Relaxed structures: TlGaSeTe

Biaxial strain was applied to TlGaSeTe in the (0001) plane. Positive strain is tensile. Indices refer to the conventional cell of the ordered crystal (P-6m2). The atoms and the rest of the lattice relaxed, so that the only stress is the imposed one.

TlGaSeTe (P-6m2), -3% biaxial strain in the (0001) plane, relaxed in PBE+D3(BJ) (GPAW):
{"group": "P-6m2", "cell": {"a": 4.002, "c": 16.765}, "sites": [["Ga", "2g", 0, 0, 0.0729], ["Se", "2g", 0, 0, 0.3316], ["Te", "2h", "1/3", "2/3", 0.1514], ["Tl", "2i", "2/3", "1/3", 0.4153]]}

TlGaSeTe (P-6m2), -1.5% biaxial strain in the (0001) plane, relaxed in PBE+D3(BJ) (GPAW):
{"group": "P-6m2", "cell": {"a": 4.064, "c": 16.567}, "sites": [["Ga", "2g", 0, 0, 0.0739], ["Se", "2g", 0, 0, 0.3316], ["Te", "2h", "1/3", "2/3", 0.1514], ["Tl", "2i", "2/3", "1/3", 0.414]]}

TlGaSeTe (P-6m2), +1.5% biaxial strain in the (0001) plane, relaxed in PBE+D3(BJ) (GPAW):
{"group": "P-6m2", "cell": {"a": 4.187, "c": 16.195}, "sites": [["Ga", "2g", 0, 0, 0.0759], ["Se", "2g", 0, 0, 0.3319], ["Te", "2h", "1/3", "2/3", 0.1515], ["Tl", "2i", "2/3", "1/3", 0.4116]]}

TlGaSeTe (P-6m2), +3% biaxial strain in the (0001) plane, relaxed in PBE+D3(BJ) (GPAW):
{"group": "P-6m2", "cell": {"a": 4.249, "c": 16.001}, "sites": [["Ga", "2g", 0, 0, 0.077], ["Se", "2g", 0, 0, 0.332], ["Te", "2h", "1/3", "2/3", 0.1515], ["Tl", "2i", "2/3", "1/3", 0.4103]]}

TlGaSeTe (P-6m2), +3% biaxial strain in the (0001) plane, other dimensions held, relaxed in PBE+D3(BJ) (GPAW):
{"group": "P-6m2", "cell": {"a": 4.249, "c": 16.387}, "sites": [["Ga", "2g", 0, 0, 0.0754], ["Se", "2g", 0, 0, 0.3348], ["Te", "2h", "1/3", "2/3", 0.1489], ["Tl", "2i", "2/3", "1/3", 0.4119]]}
